Relaxed structures from a DFT study of C on Bi's site in Bi2Te3 (R-3m)

They can include metastable forms and reference structures, such as a clean host or a free molecule. Learned potentials proposed many of the starting structures, and made any amorphous part.

A periodic cell (Bi37CTe57, charge +1), relaxed in r2SCAN+rVV10:
95
Lattice="-4.3949 10.1496 -10.4599 -15.3822 3.8061 0 -4.3949 12.687 10.4599" pbc="T T T"
Te -19.773 13.95 -10.449
Bi -13.221 12.633 -8.399
Bi -8.79 12.608 -8.381
Bi -17.576 12.653 -8.4
Te -4.397 7.587 -6.692
Te -15.394 11.384 -6.678
Te -10.997 11.38 -6.676
Te -6.578 11.38 -6.675
Te -17.576 15.206 -6.677
Te -13.215 15.189 -6.665
Te -8.789 15.164 -6.675
Te -10.977 6.321 -3.76
Te -4.373 10.136 -3.756
Te -10.976 13.935 -3.751
Te -6.592 13.953 -3.754
Te -8.758 17.744 -3.759
Te -17.548 17.768 -3.781
Te -13.125 17.794 -3.794
Te -6.591 6.339 -3.749
Te -17.562 10.148 -3.745
Te -13.151 10.125 -3.75
Te -8.765 10.137 -3.732
Te -15.391 13.939 -3.748
Bi -4.391 5.044 -2.086
Bi -13.155 12.681 -2.085
Bi -19.755 16.505 -2.082
Bi -10.935 16.487 -2.095
Bi -8.788 5.046 -2.05
Bi -13.178 5.071 -2.03
Bi -10.98 8.827 -2.016
Bi -15.367 8.852 -2.047
Bi -6.634 8.936 -2.047
Bi -17.512 12.731 -2.029
Bi -15.432 16.498 -1.97
Bi -6.57 16.476 -2.005
Bi -13.186 20.242 -2.039
Bi -17.584 20.287 -2.049
Bi -8.784 20.281 -2.041
Bi -8.681 12.675 -1.93
Te -17.563 15.254 -0.059
Te -10.983 3.797 0.021
Te -13.173 7.599 0.018
Te -8.769 7.586 0.018
Te -15.377 11.386 0.023
Te -10.961 11.391 0.044
Te -6.536 11.425 -0.029
Te -13.191 15.193 0.04
Te -8.805 15.21 0.007
Te -19.758 19.026 -0.01
Te -15.38 19.038 -0.033
Te -11.001 19.015 0.006
Te -21.983 22.827 0.012
Te -17.574 22.828 0.008
Te -13.171 22.843 0.014
Te -6.588 3.814 0.053
Te -2.189 3.839 0.056
Te -4.407 8.022 0.489
Bi -8.765 10.182 1.878
Bi -15.363 13.99 1.858
Bi -10.996 21.522 2.045
Bi -6.64 6.178 2.068
Bi -15.379 6.291 2.07
Bi -11.005 6.345 2.055
Bi -17.532 10.028 2.052
Bi -13.168 10.15 2.088
Bi -6.497 13.884 2.126
Bi -10.957 13.955 2.095
Bi -17.665 17.68 2.134
Bi -8.79 17.732 2.054
Bi -13.21 17.757 2.06
Bi -19.796 21.512 2.061
Bi -15.402 21.536 2.059
C -4.413 8.777 2.44
Te -6.16 8.997 3.544
Te -18.053 12.865 3.52
Te -10.913 8.906 3.737
Te -13.235 12.711 3.74
Te -15.373 8.851 3.797
Te -8.749 12.652 3.764
Te -15.401 16.443 3.75
Te -19.767 16.45 3.787
Te -11.001 16.498 3.78
Te -6.595 16.487 3.776
Te -17.582 20.289 3.772
Te -13.192 20.285 3.776
Te -15.424 11.433 6.692
Te -10.98 11.429 6.692
Te -6.575 11.439 6.707
Te -17.579 15.216 6.71
Te -13.181 15.2 6.718
Te -8.785 15.268 6.746
Te -19.764 19.023 6.702
Bi -11.013 13.885 8.449
Bi -6.554 13.908 8.435
Bi -15.399 13.953 8.427

A periodic cell (Bi37CTe57, charge +3), relaxed in r2SCAN+rVV10:
95
Lattice="-4.3949 10.1496 -10.4599 -15.3822 3.8061 0 -4.3949 12.687 10.4599" pbc="T T T"
Bi -17.596 12.713 -8.419
Bi -13.217 12.675 -8.404
Bi -8.786 12.667 -8.398
Te -4.414 7.66 -6.689
Te -11.003 11.437 -6.679
Te -6.594 11.423 -6.684
Te -15.411 11.451 -6.693
Te -17.598 15.243 -6.689
Te -13.239 15.219 -6.684
Te -8.815 15.19 -6.686
Te -10.97 6.346 -3.782
Te -6.592 6.391 -3.753
Te -17.579 10.211 -3.758
Te -13.169 10.192 -3.755
Te -4.415 10.2 -3.759
Te -8.778 17.748 -3.754
Te -17.58 17.793 -3.771
Te -13.174 17.79 -3.78
Te -8.77 10.176 -3.715
Te -15.42 13.996 -3.748
Te -10.965 13.979 -3.749
Te -6.618 13.976 -3.746
Bi -4.399 5.046 -2.125
Bi -8.775 5.084 -2.077
Bi -17.578 12.819 -2.052
Bi -13.151 12.767 -2.102
Bi -10.987 16.538 -2.113
Bi -19.79 16.552 -2.072
Bi -11.003 8.858 -2.017
Bi -6.649 8.981 -2.012
Bi -15.376 9.094 -1.986
Bi -6.592 16.496 -2.004
Bi -17.637 20.31 -2.046
Bi -13.244 20.262 -2.044
Bi -8.778 20.28 -2.027
Bi -8.692 12.694 -1.911
Bi -15.491 16.516 -1.948
Te -15.392 11.353 -0.061
Te -11.016 3.836 -0.028
Te -6.598 3.857 0.037
Te -2.206 3.851 0.033
Te -13.203 7.593 -0.035
Te -8.794 7.625 0.01
Te -10.986 11.417 0.047
Te -6.548 11.476 0.017
Te -13.223 15.217 0.046
Te -17.611 15.275 -0.023
Te -15.458 19.036 0.046
Te -11.036 19.05 0.004
Te -19.791 19.056 0.034
Te -22.001 22.853 0.013
Te -17.575 22.854 0.015
Te -13.161 22.896 -0.043
Te -8.802 15.229 0.08
Te -4.418 8.07 0.506
Bi -8.784 10.229 1.872
Bi -15.395 14.131 1.933
Bi -6.677 6.216 2.038
Bi -15.393 6.317 2.042
Bi -11.037 6.383 2.045
Bi -17.568 9.999 2.047
Bi -19.821 21.603 2.039
Bi -10.983 21.59 2.04
Bi -13.175 10.126 2.075
Bi -11.03 13.974 2.121
Bi -6.666 14.073 2.132
Bi -13.178 17.828 2.067
Bi -8.849 17.82 2.054
Bi -17.612 17.879 2.136
Bi -15.363 21.614 2.058
C -4.42 8.837 2.45
Te -18.05 12.861 3.54
Te -6.173 9.039 3.55
Te -10.939 8.919 3.735
Te -13.288 12.694 3.734
Te -15.39 8.848 3.78
Te -8.814 12.696 3.778
Te -15.4 16.509 3.769
Te -11.027 16.535 3.794
Te -6.655 16.607 3.783
Te -13.177 20.339 3.78
Te -17.55 20.399 3.774
Te -19.8 16.889 4.201
Te -19.775 18.714 6.336
Te -15.441 11.43 6.692
Te -11.03 11.431 6.688
Te -6.653 11.356 6.707
Te -17.553 15.143 6.701
Te -13.201 15.223 6.696
Te -8.818 15.265 6.695
Bi -6.612 13.84 8.359
Bi -15.371 13.949 8.442
Bi -11.033 13.917 8.408
Bi -17.525 17.682 8.358
Te -4.411 12.707 10.424

A periodic cell (Bi37CTe57, atomic moments summing to 0.6 μB), relaxed in r2SCAN+rVV10:
95
Lattice="-4.3949 10.1496 -10.4599 -15.3822 3.8061 0 -4.3949 12.687 10.4599" pbc="T T T"
Te -4.406 10.173 -10.435
Bi -17.588 12.697 -8.419
Bi -13.205 12.705 -8.404
Bi -8.801 12.655 -8.419
Te -4.398 7.606 -6.704
Te -15.389 11.405 -6.703
Te -11.006 11.416 -6.697
Te -6.597 11.421 -6.699
Te -8.802 15.228 -6.743
Te -17.565 15.25 -6.706
Te -13.135 15.29 -6.737
Te -11 6.331 -3.768
Te -6.593 6.326 -3.781
Te -17.583 10.122 -3.791
Te -13.181 10.138 -3.786
Te -8.801 10.159 -3.785
Te -4.391 10.151 -3.825
Te -15.368 13.963 -3.798
Te -10.978 13.955 -3.77
Te -6.62 13.972 -3.78
Te -17.578 17.784 -3.798
Te -13.152 17.788 -3.799
Te -8.791 17.772 -3.741
Bi -8.793 5.083 -2.054
Bi -15.37 8.883 -2.062
Bi -10.981 8.875 -2.058
Bi -6.598 8.884 -2.109
Bi -17.568 12.667 -2.121
Bi -13.174 12.699 -2.098
Bi -19.792 16.511 -2.12
Bi -11.014 16.497 -2.115
Bi -17.607 20.313 -2.059
Bi -13.17 20.277 -2.068
Bi -13.193 5.083 -2.025
Bi -4.398 5.179 -1.973
Bi -8.714 12.639 -1.973
Bi -15.479 16.454 -2.004
Bi -6.6 16.497 -2.037
Bi -8.778 20.31 -1.997
Te -4.395 7.681 -0.064
Te -6.545 11.388 -0.068
Te -17.617 15.205 -0.094
Te -10.989 3.815 0.004
Te -6.595 3.845 0.023
Te -2.205 3.848 0.029
Te -13.194 7.627 -0.008
Te -8.778 7.626 -0.037
Te -15.389 11.409 -0.04
Te -10.968 11.399 0.012
Te -13.234 15.206 0.008
Te -8.792 15.193 0.03
Te -19.791 19.012 -0.026
Te -15.438 19.012 0.013
Te -10.994 19.02 0.011
Te -21.989 22.832 0.01
Te -17.59 22.837 0.016
Te -13.213 22.823 0.018
Bi -6.508 6.371 1.941
Bi -17.683 10.18 1.929
Bi -8.737 10.215 1.94
Bi -6.651 13.855 1.932
Bi -15.476 14.019 1.926
Bi -17.578 17.661 1.93
Bi -10.961 6.375 2.039
Bi -13.181 17.771 2.045
Bi -19.783 21.528 2.048
Bi -10.995 21.557 2.035
Bi -15.385 6.376 2.065
Bi -13.216 10.159 2.053
Bi -11.05 13.947 2.055
Bi -8.78 17.733 2.061
Bi -15.424 21.554 2.058
C -4.416 10.15 3.225
Te -17.996 12.92 3.628
Te -19.797 16.032 3.627
Te -10.935 8.923 3.72
Te -15.447 8.95 3.737
Te -6.214 9.113 3.653
Te -13.287 12.709 3.731
Te -8.819 12.682 3.723
Te -6.59 16.402 3.733
Te -15.402 16.486 3.713
Te -17.618 20.208 3.735
Te -11.007 16.484 3.768
Te -13.201 20.298 3.764
Te -15.43 11.449 6.69
Te -10.991 11.417 6.697
Te -6.596 11.427 6.727
Te -17.582 15.227 6.729
Te -13.195 15.219 6.704
Te -8.801 15.225 6.71
Te -19.792 18.983 6.691
Bi -15.381 13.972 8.443
Bi -10.97 13.951 8.396
Bi -6.628 13.964 8.405

A periodic cell (Bi19CTe30, charge +1), relaxed in r2SCAN+rVV10:
50
Lattice="-10.9873 3.8061 0 -2.1975 6.3435 -10.4599 -2.1975 -8.8809 -10.4599" pbc="T T T"
Te -4.397 -2.513 -20.866
Bi -8.693 -0.074 -19.033
Bi -13.148 -0.001 -18.835
Te -13.192 2.554 -17.161
Te -6.623 -1.348 -17.148
Te -10.928 -1.232 -17.108
Te -13.154 -2.501 -14.295
Te -8.773 -2.497 -14.283
Te -4.382 -2.479 -14.321
Te -10.945 1.331 -14.258
Te -13.233 5.135 -14.301
Te -8.802 5.122 -14.261
Te -6.616 1.286 -14.234
Bi -6.583 -3.806 -12.556
Bi -13.183 0.032 -12.637
Bi -6.589 3.815 -12.596
Bi -13.221 7.601 -12.584
Bi -10.968 -3.785 -12.518
Bi -4.426 0.001 -12.497
Bi -11.107 3.792 -12.516
Bi -8.746 -0.063 -12.444
Te -8.785 -5.071 -10.474
Te -4.393 -5.03 -10.52
Te -6.562 -1.317 -10.513
Te -2.232 -1.257 -10.503
Te -4.415 2.528 -10.477
Te -10.996 -1.293 -10.437
Te -8.812 2.541 -10.385
Te -10.976 6.353 -10.416
Te -6.593 6.37 -10.421
Bi -2.125 1.218 -8.55
Bi -2.26 -6.476 -8.518
Bi -8.795 -2.451 -8.494
Bi -6.704 1.187 -8.499
Bi -11.079 1.373 -8.461
Bi -4.393 4.979 -8.352
Bi -8.76 5.11 -8.343
C -4.42 -2.54 -7.095
Te -6.208 -3.584 -6.822
Te -2.648 -3.596 -6.803
Te -4.398 -0.458 -6.841
Te -8.897 -0.014 -6.698
Te -6.601 3.671 -6.656
Te -2.195 3.708 -6.671
Te -11.002 3.797 -6.678
Te -4.358 2.527 -3.861
Te -2.189 -1.235 -3.8
Te -8.784 2.578 -3.819
Bi -6.583 1.296 -2.111
Bi -2.19 1.417 -1.994

A periodic cell (Bi19CTe30, charge +1), relaxed in r2SCAN+rVV10:
50
Lattice="-10.9873 3.8061 0 -2.1975 6.3435 -10.4599 -2.1975 -8.8809 -10.4599" pbc="T T T"
Te -4.433 -2.533 -20.89
Bi -13.178 -0.038 -18.92
Bi -8.807 0.095 -18.665
Te -13.231 2.511 -17.171
Te -11.028 -1.312 -17.127
Te -6.612 -1.306 -17.075
Te -13.159 -2.509 -14.314
Te -8.801 -2.495 -14.273
Te -4.394 -2.459 -14.347
Te -10.97 1.319 -14.343
Te -13.221 5.144 -14.292
Te -6.586 1.344 -14.218
Te -8.754 5.092 -14.186
Bi -13.135 0.024 -12.669
Bi -6.619 -3.714 -12.592
Bi -4.494 -0.005 -12.57
Bi -10.926 3.799 -12.619
Bi -10.973 -3.792 -12.474
Bi -13.144 7.545 -12.501
Bi -8.741 -0.044 -12.423
Bi -6.546 3.834 -12.354
Te -8.764 -5.045 -10.469
Te -11.019 -1.268 -10.492
Te -6.615 -1.268 -10.524
Te -6.562 6.379 -10.453
Te -4.364 2.503 -10.387
Te -8.796 2.555 -10.443
Te -11.018 6.301 -10.447
Te -4.379 -4.665 -10.227
Te -2.476 -1.547 -10.202
C -3.207 -3.236 -9.236
Bi -2.209 -6.511 -8.467
Bi -8.729 -2.566 -8.395
Bi -10.866 1.329 -8.377
Bi -4.437 5.035 -8.384
Bi -8.764 5.076 -8.405
Bi -6.474 1.19 -8.279
Bi -2.268 1.265 -8.128
Te -2.666 -3.547 -7.267
Te -6.605 -3.795 -6.649
Te -8.798 -0.05 -6.628
Te -10.951 3.766 -6.579
Te -6.628 3.752 -6.632
Te -2.202 3.84 -6.613
Te -4.405 -0.05 -6.543
Te -2.189 -1.277 -3.812
Te -8.764 2.557 -3.763
Te -4.403 2.566 -3.818
Bi -2.224 1.231 -2.191
Bi -6.601 1.298 -1.98

A periodic cell (Bi19CTe30, charge +3), relaxed in r2SCAN+rVV10:
50
Lattice="-10.9873 3.8061 0 -2.1975 6.3435 -10.4599 -2.1975 -8.8809 -10.4599" pbc="T T T"
Te -4.418 -2.529 -20.848
Bi -8.8 -0.272 -19.047
Bi -13.163 -0.04 -18.83
Te -13.227 2.512 -17.163
Te -6.659 -1.391 -17.141
Te -10.97 -1.293 -17.088
Te -4.405 -2.457 -14.354
Te -13.145 -2.486 -14.33
Te -8.817 -2.522 -14.328
Te -10.956 1.362 -14.296
Te -8.837 5.044 -14.251
Te -13.195 5.067 -14.281
Te -6.69 1.228 -14.248
Bi -13.201 0.105 -12.733
Bi -6.627 -3.763 -12.572
Bi -6.677 3.678 -12.609
Bi -10.978 -3.82 -12.535
Bi -8.837 -0.11 -12.498
Bi -4.43 -0.014 -12.476
Bi -13.131 7.451 -12.541
Bi -11.09 3.731 -12.425
Te -4.424 -5.144 -10.587
Te -6.624 -1.295 -10.553
Te -8.785 -5.091 -10.487
Te -2.29 -1.317 -10.452
Te -4.411 2.501 -10.462
Te -11.014 6.346 -10.454
Te -11.025 -1.33 -10.41
Te -8.818 2.52 -10.389
Te -6.578 6.335 -10.441
Bi -8.915 -2.438 -8.558
Bi -2.266 -6.617 -8.514
Bi -2.191 1.221 -8.498
Bi -6.628 1.153 -8.424
Bi -10.988 1.399 -8.415
Bi -4.397 4.929 -8.328
Bi -8.741 5.053 -8.32
Te -5.615 -3.256 -7.761
C -4.231 -2.069 -6.89
Te -8.874 -0.034 -6.686
Te -2.192 3.698 -6.651
Te -10.974 3.819 -6.677
Te -6.62 3.653 -6.643
Te -4.421 -0.022 -6.451
Te -2.531 -3.123 -6.184
Te -2.167 -1.425 -4
Te -8.791 2.532 -3.806
Te -4.379 2.589 -3.841
Bi -6.59 1.26 -2.105
Bi -2.187 1.523 -2.044

A periodic cell (Bi19CTe30, charge +3), relaxed in r2SCAN+rVV10:
50
Lattice="-10.9873 3.8061 0 -2.1975 6.3435 -10.4599 -2.1975 -8.8809 -10.4599" pbc="T T T"
Bi -8.809 -0.21 -19.109
Bi -13.198 -0.011 -18.89
Te -6.702 -1.327 -17.153
Te -10.986 -1.261 -17.146
Te -13.255 2.487 -17.125
Te -13.177 -2.511 -14.336
Te -8.782 -2.504 -14.26
Te -4.423 -2.49 -14.291
Te -8.828 5.047 -14.294
Te -6.624 1.232 -14.228
Te -10.903 1.269 -14.22
Te -13.225 5.082 -14.236
Bi -13.311 -0.062 -12.678
Bi -6.599 -3.921 -12.604
Bi -6.59 3.758 -12.602
Bi -10.958 3.879 -12.565
Bi -10.997 -3.82 -12.524
Bi -8.855 0.004 -12.502
Bi -13.262 7.65 -12.541
Bi -4.423 0.026 -12.448
Te -4.388 -5.195 -10.626
Te -8.809 -5.069 -10.515
Te -4.449 2.554 -10.472
Te -2.23 6.339 -10.455
Te -10.976 6.36 -10.487
Te -8.911 2.537 -10.411
Te -6.628 6.344 -10.437
Te -10.956 -1.312 -10.315
Te -6.224 -1.423 -10
Te -2.684 -1.443 -9.978
C -4.454 -1.548 -8.613
Bi -2.276 -6.455 -8.419
Bi -8.997 -2.421 -8.382
Bi -6.715 1.388 -8.408
Bi -2.156 1.388 -8.434
Bi -4.404 5.038 -8.356
Bi -11.096 1.344 -8.331
Bi -8.863 5.067 -8.337
Te -4.798 -3.385 -7.52
Te -4.415 -0.075 -6.961
Te -8.901 0.019 -6.613
Te -11.078 3.814 -6.604
Te -6.649 3.804 -6.599
Te -2.207 3.813 -6.617
Te -2.263 -3.955 -6.494
Te -2.233 -1.311 -3.861
Te -4.421 2.503 -3.884
Te -8.82 2.59 -3.807
Bi -6.662 1.321 -2.054
Bi -2.22 1.317 -2.074

A periodic cell (Bi19CTe30, charge +3), relaxed in HSE06:
50
Lattice="-10.9873 3.8061 0 -2.1975 6.3435 -10.4599 -2.1975 -8.8809 -10.4599" pbc="T T T"
Bi -8.808 -0.16 -18.982
Bi -13.132 0.038 -18.875
Te -6.621 -1.382 -17.163
Te -10.996 -1.307 -17.201
Te -13.145 2.507 -17.15
Te -13.112 -2.535 -14.322
Te -4.34 -2.442 -14.279
Te -8.705 -2.489 -14.22
Te -10.958 1.315 -14.209
Te -6.601 1.314 -14.222
Te -8.846 5.026 -14.221
Te -13.159 5.148 -14.224
Bi -10.971 -3.838 -12.572
Bi -13.122 0.094 -12.627
Bi -4.352 0.052 -12.538
Bi -6.628 3.761 -12.525
Bi -13.193 7.558 -12.47
Bi -6.619 -3.543 -12.402
Bi -8.761 0.001 -12.442
Bi -11.091 3.773 -12.397
Te -6.548 -1.322 -10.558
Te -2.241 -8.788 -10.466
Te -8.738 -5.069 -10.497
Te -2.226 -1.281 -10.507
Te -4.429 2.513 -10.455
Te -10.995 6.35 -10.461
Te -6.577 6.371 -10.461
Te -10.966 -1.326 -10.422
Te -8.794 2.479 -10.397
Te -4.352 -4.506 -9.883
Bi -8.788 -2.535 -8.571
Bi -11.054 1.282 -8.552
Bi -2.173 -6.508 -8.421
Bi -4.389 5.036 -8.44
Bi -8.831 5.074 -8.421
Bi -2.177 1.331 -8.349
Bi -6.627 1.377 -8.186
C -4.401 -3.876 -7.902
Te -6.182 -3.764 -6.852
Te -2.658 -3.735 -6.796
Te -8.863 -0.046 -6.738
Te -10.998 3.747 -6.724
Te -2.138 3.824 -6.72
Te -6.666 3.845 -6.635
Te -4.392 0.33 -6.204
Te -4.397 2.229 -4.238
Te -2.156 -1.27 -3.786
Te -8.826 2.534 -3.802
Bi -2.158 1.187 -2.257
Bi -6.664 1.154 -2.162

A periodic cell (Bi19CTe30, charge +2, net moment 1 μB), relaxed in HSE06:
50
Lattice="-10.9873 3.8061 0 -2.1975 6.3435 -10.4599 -2.1975 -8.8809 -10.4599" pbc="T T T"
Bi -8.812 -0.169 -18.97
Bi -13.177 -0.001 -18.886
Te -6.623 -1.374 -17.157
Te -10.996 -1.318 -17.208
Te -13.151 2.501 -17.185
Te -13.13 -2.512 -14.301
Te -4.343 -2.459 -14.28
Te -8.723 -2.504 -14.23
Te -10.944 1.332 -14.181
Te -6.596 1.316 -14.21
Te -8.806 5.095 -14.219
Te -13.18 5.156 -14.203
Bi -10.99 -3.839 -12.561
Bi -13.108 0.103 -12.626
Bi -6.631 -3.7 -12.532
Bi -4.374 0.023 -12.519
Bi -6.626 3.783 -12.542
Bi -13.196 7.574 -12.474
Bi -8.718 -0.027 -12.419
Bi -11.046 3.801 -12.4
Te -6.561 -1.34 -10.57
Te -8.752 -5.072 -10.492
Te -2.208 -1.261 -10.511
Te -4.423 2.526 -10.456
Te -10.998 6.357 -10.465
Te -6.582 6.371 -10.451
Te -2.22 -8.809 -10.439
Te -10.966 -1.316 -10.431
Te -8.807 2.507 -10.426
Te -4.369 -4.518 -9.924
Bi -8.753 -2.522 -8.577
Bi -11.028 1.285 -8.562
Bi -2.174 -6.514 -8.427
Bi -8.832 5.04 -8.414
Bi -4.394 5.012 -8.413
Bi -2.241 1.261 -8.332
Bi -6.555 1.269 -8.227
C -4.405 -3.877 -7.942
Te -6.174 -3.744 -6.875
Te -2.663 -3.715 -6.838
Te -8.85 -0.052 -6.743
Te -11.018 3.738 -6.713
Te -6.641 3.777 -6.657
Te -2.178 3.788 -6.69
Te -4.392 0.274 -6.342
Te -4.381 2.461 -3.972
Te -2.188 -1.207 -3.777
Te -8.808 2.542 -3.79
Bi -2.203 1.254 -2.228
Bi -6.628 1.227 -2.117

A periodic cell (Bi19CTe30, charge +1), relaxed in HSE06:
50
Lattice="-10.9873 3.8061 0 -2.1975 6.3435 -10.4599 -2.1975 -8.8809 -10.4599" pbc="T T T"
Bi -8.821 -0.182 -18.946
Bi -13.209 -0.036 -18.877
Te -11.003 -1.323 -17.185
Te -13.156 2.502 -17.192
Te -6.625 -1.367 -17.147
Te -13.139 -2.502 -14.284
Te -4.346 -2.444 -14.265
Te -8.728 -2.493 -14.216
Te -6.596 1.323 -14.2
Te -10.926 1.354 -14.195
Te -13.199 5.177 -14.217
Bi -13.09 0.134 -12.641
Bi -6.62 3.809 -12.558
Bi -10.997 -3.83 -12.541
Bi -6.639 -3.77 -12.546
Bi -4.376 0.032 -12.5
Bi -13.185 7.584 -12.474
Bi -8.691 -0.035 -12.395
Bi -11.01 3.83 -12.424
Te -8.764 -5.067 -10.477
Te -6.568 -1.253 -10.512
Te -13.166 2.569 -10.531
Te -4.416 2.554 -10.46
Te -10.988 6.375 -10.485
Te -2.208 -8.829 -10.427
Te -10.967 -1.305 -10.427
Te -8.833 2.555 -10.448
Te -6.598 6.367 -10.434
Te -4.381 -4.57 -9.961
Bi -8.751 -2.504 -8.574
Bi -11.001 1.294 -8.568
Bi -2.18 -6.523 -8.424
Bi -8.823 5.011 -8.384
Bi -4.409 4.979 -8.374
Bi -6.503 1.168 -8.284
Bi -2.309 1.185 -8.328
C -4.412 -3.916 -7.978
Te -6.164 -3.731 -6.901
Te -2.678 -3.716 -6.882
Te -8.839 -0.044 -6.743
Te -11.046 3.726 -6.701
Te -6.634 3.754 -6.659
Te -2.205 3.77 -6.67
Te -4.399 0.015 -6.578
Te -6.569 -1.193 -3.785
Te -2.198 -1.165 -3.771
Te -8.789 2.567 -3.781
Te -4.369 2.597 -3.834
Bi -2.211 1.291 -2.188
Bi -6.617 1.267 -2.074

A periodic cell (Bi19CTe30, net moment 1 μB), relaxed in HSE06:
50
Lattice="-10.9873 3.8061 0 -2.1975 6.3435 -10.4599 -2.1975 -8.8809 -10.4599" pbc="T T T"
Te -4.392 -2.498 -20.873
Bi -8.684 -0.023 -19.018
Bi -13.163 0 -18.839
Te -6.614 -1.335 -17.187
Te -10.933 -1.236 -17.153
Te -13.193 2.56 -17.211
Te -13.145 -2.492 -14.268
Te -4.366 -2.478 -14.29
Te -8.771 -2.484 -14.249
Te -10.94 1.339 -14.206
Te -6.602 1.304 -14.214
Te -13.19 5.138 -14.215
Te -8.787 5.121 -14.212
Bi -6.578 -3.782 -12.552
Bi -13.16 0.029 -12.633
Bi -6.59 3.825 -12.556
Bi -10.969 -3.783 -12.517
Bi -4.416 0.014 -12.506
Bi -11.059 3.799 -12.463
Bi -13.217 7.628 -12.536
Bi -8.732 -0.033 -12.446
Te -8.78 -5.065 -10.475
Te -4.39 -5.037 -10.534
Te -6.569 -1.293 -10.529
Te -2.216 -1.243 -10.508
Te -4.412 2.514 -10.467
Te -10.984 -1.28 -10.449
Te -8.809 2.527 -10.382
Te -10.988 6.332 -10.402
Te -6.581 6.379 -10.433
Bi -2.272 -6.386 -8.513
Bi -8.747 -2.468 -8.493
Bi -6.654 1.146 -8.476
Bi -2.177 1.166 -8.515
Bi -11.1 1.329 -8.469
Bi -4.383 4.993 -8.371
Bi -8.77 5.089 -8.362
C -4.421 -2.555 -7.172
Te -6.215 -3.61 -6.828
Te -2.639 -3.617 -6.782
Te -4.414 -0.482 -6.757
Te -8.882 -0.023 -6.728
Te -6.591 3.678 -6.7
Te -2.203 3.712 -6.697
Te -11.008 3.774 -6.708
Te -8.779 2.578 -3.775
Te -4.356 2.556 -3.792
Te -2.19 -1.235 -3.74
Bi -6.58 1.282 -2.078
Bi -2.179 1.405 -1.978

A periodic cell (Bi19CTe30, charge -1), relaxed in HSE06:
50
Lattice="-10.9873 3.8061 0 -2.1975 6.3435 -10.4599 -2.1975 -8.8809 -10.4599" pbc="T T T"
Bi -8.674 0.065 -18.985
Bi -13.179 0.004 -18.847
Te -6.608 -1.305 -17.201
Te -10.941 -1.233 -17.168
Te -13.186 2.563 -17.221
Te -13.146 -2.49 -14.266
Te -4.36 -2.481 -14.295
Te -8.772 -2.479 -14.245
Te -10.906 1.34 -14.207
Te -6.597 1.317 -14.232
Te -13.181 5.136 -14.215
Te -8.785 5.116 -14.211
Bi -6.576 -3.784 -12.571
Bi -13.133 0.024 -12.632
Bi -10.976 -3.784 -12.52
Bi -4.403 0.023 -12.535
Bi -6.603 3.833 -12.522
Bi -13.214 7.646 -12.515
Bi -8.709 -0.017 -12.435
Bi -11.042 3.792 -12.428
Te -8.78 -5.067 -10.484
Te -4.38 -5.017 -10.534
Te -10.983 -1.268 -10.471
Te -6.536 -1.303 -10.515
Te -2.239 -1.254 -10.502
Te -4.411 2.509 -10.467
Te -6.583 6.375 -10.454
Te -2.197 -8.847 -10.435
Te -8.817 2.524 -10.396
Te -10.999 6.328 -10.411
Bi -2.274 -6.284 -8.481
Bi -8.687 -2.504 -8.479
Bi -2.24 1.116 -8.479
Bi -11.135 1.287 -8.464
Bi -6.606 1.094 -8.45
Bi -4.388 5.007 -8.392
Bi -8.779 5.08 -8.371
C -4.421 -2.554 -7.579
Te -6.193 -3.611 -6.852
Te -2.682 -3.606 -6.784
Te -4.434 -0.551 -6.741
Te -8.877 -0.045 -6.734
Te -6.587 3.684 -6.713
Te -2.225 3.71 -6.707
Te -11.027 3.753 -6.71
Te -8.778 2.58 -3.773
Te -4.366 2.553 -3.783
Te -2.199 -1.232 -3.733
Bi -6.592 1.266 -2.053
Bi -2.186 1.398 -1.957

A periodic cell (Bi19CTe30, charge +3), relaxed in DD-RSH-CAM:
50
Lattice="-10.9873 3.8061 0 -2.1975 6.3435 -10.4599 -2.1975 -8.8809 -10.4599" pbc="T T T"
Bi -8.805 -0.155 -18.974
Bi -13.142 0.037 -18.865
Te -10.999 -1.313 -17.187
Te -6.622 -1.381 -17.137
Te -13.148 2.508 -17.13
Te -13.114 -2.526 -14.352
Te -4.336 -2.449 -14.309
Te -8.693 -2.491 -14.236
Te -10.945 1.323 -14.22
Te -6.601 1.314 -14.245
Te -8.845 5.036 -14.236
Te -13.161 5.151 -14.24
Bi -10.972 -3.837 -12.59
Bi -4.359 0.042 -12.552
Bi -13.117 0.085 -12.641
Bi -6.628 3.758 -12.53
Bi -13.198 7.569 -12.484
Bi -6.608 -3.558 -12.413
Bi -8.756 0.002 -12.449
Bi -11.081 3.779 -12.408
Te -6.543 -1.321 -10.557
Te -2.236 -8.79 -10.467
Te -8.741 -5.07 -10.498
Te -2.233 -1.286 -10.511
Te -4.429 2.507 -10.457
Te -10.998 6.351 -10.459
Te -6.577 6.368 -10.468
Te -10.969 -1.325 -10.43
Te -8.797 2.483 -10.402
Te -4.353 -4.49 -9.884
Bi -8.775 -2.537 -8.553
Bi -11.057 1.277 -8.535
Bi -2.175 -6.497 -8.415
Bi -4.391 5.038 -8.434
Bi -8.828 5.066 -8.413
Bi -2.182 1.313 -8.344
Bi -6.629 1.366 -8.193
C -4.405 -3.866 -7.89
Te -6.195 -3.766 -6.832
Te -2.66 -3.731 -6.777
Te -8.864 -0.055 -6.712
Te -10.997 3.741 -6.692
Te -2.15 3.809 -6.697
Te -6.657 3.828 -6.612
Te -4.399 0.326 -6.194
Te -4.389 2.247 -4.236
Te -2.169 -1.253 -3.803
Te -8.824 2.534 -3.831
Bi -2.154 1.199 -2.253
Bi -6.659 1.167 -2.164
